Relaxed structures: Ge2SiN4

In Ge2SiN4, every Ge atom was replaced by Zr or Hf. Each began in the structure of Ge2SiN4, and the atoms and the lattice relaxed within its symmetry.

Zr2SiN4 (R3m), held on the lattice of Ge2SiN4, relaxed in PBEsol (VASP):
{"group": "R3m", "cell": {"a": 5.709, "c": 13.971}, "sites": [["N", "3a", 0, 0, 0.1289], ["N", "3a", 0, 0, 0.6271], ["N", "9b", 0.1714, 0.3428, 0.9527], ["N", "9b", 0.1913, 0.3827, 0.4686], ["Si", "3a", 0, 0, 0.2467], ["Si", "3a", 0, 0, 0.8742], ["Zr", "3a", 0, 0, 0.4919], ["Zr", "9b", 0.1678, 0.3357, 0.7057]]}
